Relaxed structures: PtAg8

Films of PtAg8 with (001) faces were cut to different thicknesses. Each has the bulk's composition, and bare surfaces. The in-plane lattice was held at the bulk's, and all atoms relaxed.

The (001) surface of PtAg8 (I4/mmm), 4.0 Å film, relaxed in r2SCAN:
18
Lattice="8.6257 0 0 0 8.6257 0 0 0 15.0118" pbc="T T F"
Ag 1.466 1.466 6.421
Ag 7.159 1.466 6.421
Ag 1.466 7.159 6.421
Ag 7.159 7.159 6.421
Ag 4.313 1.502 6.538
Ag 1.502 4.313 6.538
Ag 7.124 4.313 6.538
Ag 4.313 7.124 6.538
Pt 4.313 4.313 6.791
Pt 0 0 8.22
Ag 2.811 0 8.474
Ag 5.814 0 8.474
Ag 0 2.811 8.474
Ag 0 5.814 8.474
Ag 2.846 2.846 8.591
Ag 5.779 2.846 8.591
Ag 2.846 5.779 8.591
Ag 5.779 5.779 8.591

The (001) surface of PtAg8 (I4/mmm), 4.0 Å film, relaxed in PBEsol:
18
Lattice="8.5311 0 0 0 8.5311 0 0 0 15.0118" pbc="T T F"
Ag 1.449 1.449 6.44
Ag 7.082 1.449 6.44
Ag 1.449 7.082 6.44
Ag 7.082 7.082 6.44
Ag 4.266 1.478 6.545
Ag 1.478 4.266 6.545
Ag 7.053 4.266 6.545
Ag 4.266 7.053 6.545
Pt 4.266 4.266 6.775
Pt 0 0 8.237
Ag 2.788 0 8.467
Ag 5.743 0 8.467
Ag 0 2.788 8.467
Ag 0 5.743 8.467
Ag 2.817 2.817 8.572
Ag 5.714 2.817 8.572
Ag 2.817 5.714 8.572
Ag 5.714 5.714 8.572

The (001) surface of PtAg8 (I4/mmm), 6.0 Å film, relaxed in r2SCAN:
27
Lattice="8.6257 0 0 0 8.6257 0 0 0 17.0235" pbc="T T F"
Ag 4.313 1.498 6.435
Ag 1.498 4.313 6.435
Ag 7.127 4.313 6.435
Ag 4.313 7.127 6.435
Ag 1.431 1.431 6.53
Ag 7.195 1.431 6.53
Ag 1.431 7.195 6.53
Ag 7.195 7.195 6.53
Pt 4.313 4.313 6.559
Pt 0 0 8.512
Ag 2.907 0 8.512
Ag 5.719 0 8.512
Ag 0 2.907 8.512
Ag 2.888 2.888 8.512
Ag 5.738 2.888 8.512
Ag 0 5.719 8.512
Ag 2.888 5.738 8.512
Ag 5.738 5.738 8.512
Ag 1.431 1.431 10.493
Ag 7.195 1.431 10.493
Pt 4.313 4.313 10.464
Ag 1.431 7.195 10.493
Ag 7.195 7.195 10.493
Ag 4.313 1.498 10.589
Ag 1.498 4.313 10.589
Ag 7.127 4.313 10.589
Ag 4.313 7.127 10.589

The (001) surface of PtAg8 (I4/mmm), 6.0 Å film, relaxed in PBEsol:
27
Lattice="8.5311 0 0 0 8.5311 0 0 0 17.0235" pbc="T T F"
Ag 1.416 1.416 6.548
Ag 7.115 1.416 6.548
Ag 4.266 1.473 6.466
Ag 1.473 4.266 6.466
Ag 7.058 4.266 6.466
Ag 1.416 7.115 6.548
Ag 4.266 7.058 6.466
Ag 7.115 7.115 6.548
Pt 4.266 4.266 6.581
Pt 0 0 8.512
Ag 2.872 0 8.512
Ag 5.659 0 8.512
Ag 0 2.872 8.512
Ag 2.853 2.853 8.512
Ag 5.678 2.853 8.512
Ag 0 5.659 8.512
Ag 2.853 5.678 8.512
Ag 5.678 5.678 8.512
Pt 4.266 4.266 10.443
Ag 1.416 1.416 10.476
Ag 7.115 1.416 10.476
Ag 1.416 7.115 10.476
Ag 7.115 7.115 10.476
Ag 4.266 1.473 10.558
Ag 1.473 4.266 10.558
Ag 7.058 4.266 10.558
Ag 4.266 7.058 10.558

The (001) surface of PtAg8 (I4/mmm), 8.0 Å film, relaxed in r2SCAN:
36
Lattice="8.6257 0 0 0 8.6257 0 0 0 19.0353" pbc="T T F"
Ag 4.313 1.51 6.418
Ag 1.51 4.313 6.418
Ag 7.116 4.313 6.418
Ag 4.313 7.116 6.418
Ag 1.445 1.445 6.481
Ag 7.181 1.445 6.481
Ag 1.445 7.181 6.481
Ag 7.181 7.181 6.481
Pt 4.313 4.313 6.581
Pt 0 0 8.41
Ag 2.89 0 8.453
Ag 5.735 0 8.453
Ag 0 2.89 8.453
Ag 2.891 2.891 8.529
Ag 5.734 2.891 8.529
Ag 0 5.735 8.453
Ag 2.891 5.734 8.529
Ag 5.734 5.734 8.529
Ag 1.421 1.421 10.506
Ag 7.204 1.421 10.506
Ag 1.421 7.204 10.506
Ag 7.204 7.204 10.506
Ag 4.313 1.422 10.582
Ag 1.422 4.313 10.582
Pt 4.313 4.313 10.625
Ag 7.203 4.313 10.582
Ag 4.313 7.203 10.582
Pt 0 0 12.454
Ag 2.803 0 12.617
Ag 5.823 0 12.617
Ag 0 2.803 12.617
Ag 2.868 2.868 12.555
Ag 5.758 2.868 12.555
Ag 0 5.823 12.617
Ag 2.868 5.758 12.555
Ag 5.758 5.758 12.555

The (001) surface of PtAg8 (I4/mmm), 8.0 Å film, relaxed in PBEsol:
36
Lattice="8.5311 0 0 0 8.5311 0 0 0 19.0353" pbc="T T F"
Ag 1.428 1.428 6.516
Ag 7.103 1.428 6.516
Ag 4.266 1.485 6.461
Ag 1.485 4.266 6.461
Ag 7.046 4.266 6.461
Ag 4.266 7.046 6.461
Ag 1.428 7.103 6.516
Ag 7.103 7.103 6.516
Pt 4.266 4.266 6.608
Pt 0 0 8.437
Ag 2.858 0 8.47
Ag 5.673 0 8.47
Ag 0 2.858 8.47
Ag 2.857 2.857 8.535
Ag 5.674 2.857 8.535
Ag 0 5.673 8.47
Ag 2.857 5.674 8.535
Ag 5.674 5.674 8.535
Ag 1.409 1.409 10.5
Ag 7.122 1.409 10.5
Ag 1.409 7.122 10.5
Ag 7.122 7.122 10.5
Ag 4.266 1.408 10.565
Ag 1.408 4.266 10.565
Pt 4.266 4.266 10.599
Ag 7.124 4.266 10.565
Ag 4.266 7.124 10.565
Pt 0 0 12.427
Ag 2.838 2.838 12.52
Ag 5.693 2.838 12.52
Ag 2.838 5.693 12.52
Ag 5.693 5.693 12.52
Ag 2.781 0 12.574
Ag 5.751 0 12.574
Ag 0 2.781 12.574
Ag 0 5.751 12.574
